Relaxed structures: CsLaO2

In CsLaO2, every La atom was replaced by Y, Ce or Bi. Each began in the structure of CsLaO2, and the atoms and the lattice relaxed within its symmetry.

CsYO2 (P4mm), held on the lattice of CsLaO2, relaxed in LDA (VASP):
{"group": "P4mm", "cell": {"a": 4.361, "c": 4.339}, "sites": [["Cs", "1b", 0.5, 0.5, 0.6626], ["O", "2c", 0, 0.5, 0.0842], ["Y", "1a", 0, 0, 0.169]]}
